Relaxed structures: HfZr3NbN5

In HfZr3NbN5, one N atom in 25 (next to 4 Hf, 1 Nb and 1 Zr) was replaced by F or Se. All runs used one cell of 50 atoms, in which the atoms and the lattice relaxed.

F substituting for N (next to 4 Hf, 1 Nb and 1 Zr) in HfZr3NbN5 (I4mm), 1 in 25, relaxed in r2SCAN:
{"group": "I4", "cell": {"a": 7.2, "c": 22.806}, "sites": [["F", "2a", 0, 0, 0.202], ["Hf", "2a", 0, 0, 0.6951], ["Hf", "8c", 0.1108, 0.3208, 0.1971], ["N", "2a", 0, 0, 0.4036], ["N", "2a", 0, 0, 0.6009], ["N", "2a", 0, 0, 0.797], ["N", "2a", 0, 0, 0.9982], ["N", "8c", 0.0999, 0.298, 0.2959], ["N", "8c", 0.1006, 0.2982, 0.5], ["N", "8c", 0.1012, 0.2998, 0.9027], ["N", "8c", 0.1045, 0.302, 0.699], ["N", "8c", 0.1157, 0.2811, 0.1025], ["Nb", "2a", 0, 0, 0.0908], ["Nb", "8c", 0.0866, 0.3274, 0.5987], ["Zr", "2a", 0, 0, 0.307], ["Zr", "2a", 0, 0, 0.505], ["Zr", "2a", 0, 0, 0.8998], ["Zr", "8c", 0.0992, 0.3013, 0.0041], ["Zr", "8c", 0.101, 0.3019, 0.3986], ["Zr", "8c", 0.1013, 0.3012, 0.8015]]}

Se substituting for N (next to 4 Hf, 1 Nb and 1 Zr) in HfZr3NbN5 (I4mm), 1 in 25, relaxed in r2SCAN:
{"group": "I4", "cell": {"a": 7.239, "c": 22.99}, "sites": [["Hf", "2a", 0, 0, 0.2986], ["Hf", "8c", 0.1196, 0.3283, 0.7959], ["N", "2a", 0, 0, 0.0068], ["N", "2a", 0, 0, 0.2024], ["N", "2a", 0, 0, 0.3971], ["N", "2a", 0, 0, 0.5932], ["N", "8c", 0.0906, 0.3097, 0.7017], ["N", "8c", 0.0981, 0.3015, 0.0999], ["N", "8c", 0.0996, 0.3011, 0.5025], ["N", "8c", 0.0998, 0.3041, 0.8973], ["N", "8c", 0.1088, 0.2975, 0.2998], ["Nb", "2a", 0, 0, 0.6879], ["Nb", "8c", 0.1082, 0.2873, 0.1976], ["Se", "2a", 0, 0, 0.7981], ["Zr", "2a", 0, 0, 0.1039], ["Zr", "2a", 0, 0, 0.4993], ["Zr", "2a", 0, 0, 0.9102], ["Zr", "8c", 0.0992, 0.2957, 0.604], ["Zr", "8c", 0.1009, 0.2998, 0.9999], ["Zr", "8c", 0.1059, 0.3015, 0.4022]]}
